Relaxed structures: Ti3C2Si

Biaxial strain was applied to Ti3C2Si in the (0001) plane. Positive strain is tensile. The atoms and the rest of the lattice relaxed, so that the only stress is the imposed one.

Ti3C2Si (P63/mmc), -3% biaxial strain in the (0001) plane, relaxed in PBE (VASP):
{"group": "P6_3/mmc", "cell": {"a": 2.98, "c": 18.043}, "sites": [["C", "4f", "1/3", "2/3", 0.0719], ["Si", "2b", 0, 0, 0.25], ["Ti", "2a", 0, 0, 0], ["Ti", "4f", "1/3", "2/3", 0.635]]}

Ti3C2Si (P63/mmc), -1.5% biaxial strain in the (0001) plane, relaxed in PBE (VASP):
{"group": "P6_3/mmc", "cell": {"a": 3.026, "c": 17.889}, "sites": [["C", "4f", "1/3", "2/3", 0.0721], ["Si", "2b", 0, 0, 0.25], ["Ti", "2a", 0, 0, 0], ["Ti", "4f", "1/3", "2/3", 0.6349]]}

Ti3C2Si (P63/mmc), +1.5% biaxial strain in the (0001) plane, relaxed in PBE (VASP):
{"group": "P6_3/mmc", "cell": {"a": 3.119, "c": 17.596}, "sites": [["C", "4f", "1/3", "2/3", 0.0725], ["Si", "2b", 0, 0, 0.25], ["Ti", "2a", 0, 0, 0], ["Ti", "4f", "1/3", "2/3", 0.6346]]}

Ti3C2Si (P63/mmc), +3% biaxial strain in the (0001) plane, relaxed in PBE (VASP):
{"group": "P6_3/mmc", "cell": {"a": 3.165, "c": 17.453}, "sites": [["C", "4f", "1/3", "2/3", 0.0728], ["Si", "2b", 0, 0, 0.25], ["Ti", "2a", 0, 0, 0], ["Ti", "4f", "1/3", "2/3", 0.6346]]}

Ti3C2Si (P63/mmc), +3% biaxial strain in the (0001) plane, other dimensions held, relaxed in PBE (VASP):
{"group": "P6_3/mmc", "cell": {"a": 3.165, "c": 17.74}, "sites": [["C", "4f", "1/3", "2/3", 0.0724], ["Si", "2b", 0, 0, 0.25], ["Ti", "2a", 0, 0, 0], ["Ti", "4f", "1/3", "2/3", 0.6337]]}
